Relaxed structures: W2IrCo

One point defect at a time was put into W2IrCo: Co vacancy; Ir vacancy; Co-on-Ir antisite. The perfect cell has 32 atoms. Its lattice was held, and the atoms relaxed.

A neutral Co vacancy in W2IrCo (P4/mmm), 32-atom cell, relaxed in r2SCAN:
{"group": "I4/mmm", "cell": {"a": 10.777, "c": 7.683}, "sites": [["Co", "2b", 0, 0, 0.5], ["Co", "4c", 0, 0.5, 0], ["Co", "8h", 0.2493, 0.2493, 0.5], ["Ir", "8i", 0, 0.2531, 0], ["Ir", "8j", 0, 0.2482, 0.5], ["W", "16k", 0.1252, 0.3748, 0.25], ["W", "16m", 0.1246, 0.1246, 0.2459]]}

A neutral Co vacancy in W2IrCo (P4/mmm), 32-atom cell, relaxed in PBEsol:
{"group": "I4/mmm", "cell": {"a": 10.74, "c": 7.65}, "sites": [["Co", "2b", 0, 0, 0.5], ["Co", "4c", 0, 0.5, 0], ["Co", "8h", 0.2491, 0.2491, 0.5], ["Ir", "8i", 0, 0.2532, 0], ["Ir", "8j", 0, 0.2482, 0.5], ["W", "16k", 0.1253, 0.3747, 0.25], ["W", "16m", 0.1245, 0.1245, 0.2458]]}

A neutral Ir vacancy in W2IrCo (P4/mmm), 32-atom cell, relaxed in r2SCAN:
{"group": "I4/mmm", "cell": {"a": 10.777, "c": 7.683}, "sites": [["Co", "8i", 0, 0.2545, 0], ["Co", "8j", 0, 0.2478, 0.5], ["Ir", "2b", 0, 0, 0.5], ["Ir", "4c", 0, 0.5, 0], ["Ir", "8h", 0.248, 0.248, 0.5], ["W", "16k", 0.1254, 0.3746, 0.25], ["W", "16m", 0.1227, 0.1227, 0.2395]]}

A neutral Ir vacancy in W2IrCo (P4/mmm), 32-atom cell, relaxed in PBEsol:
{"group": "I4/mmm", "cell": {"a": 10.74, "c": 7.65}, "sites": [["Co", "8i", 0, 0.2549, 0], ["Co", "8j", 0, 0.2478, 0.5], ["Ir", "2b", 0, 0, 0.5], ["Ir", "4c", 0, 0.5, 0], ["Ir", "8h", 0.2477, 0.2477, 0.5], ["W", "16k", 0.1255, 0.3745, 0.25], ["W", "16m", 0.1227, 0.1227, 0.2388]]}

A neutral Co-on-Ir antisite in W2IrCo (P4/mmm), 32-atom cell, relaxed in r2SCAN:
{"group": "I4/mmm", "cell": {"a": 10.777, "c": 7.683}, "sites": [["Co", "2a", 0, 0, 0], ["Co", "8i", 0, 0.2484, 0], ["Co", "8j", 0, 0.2494, 0.5], ["Ir", "2b", 0, 0, 0.5], ["Ir", "4c", 0, 0.5, 0], ["Ir", "8h", 0.2491, 0.2491, 0.5], ["W", "16k", 0.1253, 0.3747, 0.25], ["W", "16m", 0.1236, 0.1236, 0.2452]]}

A neutral Co-on-Ir antisite in W2IrCo (P4/mmm), 32-atom cell, relaxed in PBEsol:
{"group": "I4/mmm", "cell": {"a": 10.74, "c": 7.65}, "sites": [["Co", "2a", 0, 0, 0], ["Co", "8i", 0, 0.2487, 0], ["Co", "8j", 0, 0.2493, 0.5], ["Ir", "2b", 0, 0, 0.5], ["Ir", "4c", 0, 0.5, 0], ["Ir", "8h", 0.249, 0.249, 0.5], ["W", "16k", 0.1253, 0.3746, 0.25], ["W", "16m", 0.1236, 0.1236, 0.2451]]}
